Relaxed structures: SnTe

In SnTe, a fraction x of the Sn atoms was replaced by Ca. Every composition used one cell of 8 atoms with 4 of these sites, and the atoms and the lattice relaxed.

CaSn3Te4 (Pm-3m), relaxed in LDA (VASP):
{"group": "Pm-3m", "cell": {"a": 6.245}, "sites": [["Ca", "1a", 0, 0, 0], ["Sn", "3c", 0, 0.5, 0.5], ["Te", "1b", 0.5, 0.5, 0.5], ["Te", "3d", 0, 0, 0.5]]}

CaSn3Te4 (Pm-3m), relaxed in SG4 (VASP):
{"group": "Pm-3m", "cell": {"a": 6.27}, "sites": [["Ca", "1a", 0, 0, 0], ["Sn", "3c", 0, 0.5, 0.5], ["Te", "1b", 0.5, 0.5, 0.5], ["Te", "3d", 0, 0, 0.5]]}

CaSn3Te4 (Pm-3m), relaxed in r2SCAN (VASP):
{"group": "Pm-3m", "cell": {"a": 6.383}, "sites": [["Ca", "1a", 0, 0, 0], ["Sn", "3c", 0, 0.5, 0.5], ["Te", "1b", 0.5, 0.5, 0.5], ["Te", "3d", 0, 0, 0.5]]}

CaSnTe2 (P4/mmm), relaxed in PBEsol (Quantum ESPRESSO):
{"group": "P4/mmm", "cell": {"a": 4.448, "c": 6.332}, "sites": [["Ca", "1a", 0, 0, 0], ["Sn", "1d", 0.5, 0.5, 0.5], ["Te", "1b", 0, 0, 0.5], ["Te", "1c", 0.5, 0.5, 0]]}

CaSnTe2 (P4/mmm), relaxed in SG4 (VASP):
{"group": "P4/mmm", "cell": {"a": 4.44, "c": 6.32}, "sites": [["Ca", "1a", 0, 0, 0], ["Sn", "1d", 0.5, 0.5, 0.5], ["Te", "1b", 0, 0, 0.5], ["Te", "1c", 0.5, 0.5, 0]]}

Ca3SnTe4 (Pm-3m), relaxed in LDA (VASP):
{"group": "Pm-3m", "cell": {"a": 6.245}, "sites": [["Ca", "3d", 0, 0, 0.5], ["Sn", "1b", 0.5, 0.5, 0.5], ["Te", "1a", 0, 0, 0], ["Te", "3c", 0, 0.5, 0.5]]}

Ca3SnTe4 (Pm-3m), relaxed in SG4 (VASP):
{"group": "Pm-3m", "cell": {"a": 6.301}, "sites": [["Ca", "3d", 0, 0, 0.5], ["Sn", "1b", 0.5, 0.5, 0.5], ["Te", "1a", 0, 0, 0], ["Te", "3c", 0, 0.5, 0.5]]}

Ca3SnTe4 (Pm-3m), relaxed in r2SCAN (VASP):
{"group": "Pm-3m", "cell": {"a": 6.4}, "sites": [["Ca", "3d", 0, 0, 0.5], ["Sn", "1b", 0.5, 0.5, 0.5], ["Te", "1a", 0, 0, 0], ["Te", "3c", 0, 0.5, 0.5]]}

CaTe (Fm-3m), relaxed in SG4 (VASP):
{"group": "Fm-3m", "cell": {"a": 6.293}, "sites": [["Ca", "4a", 0, 0, 0], ["Te", "4b", 0, 0, 0.5]]}
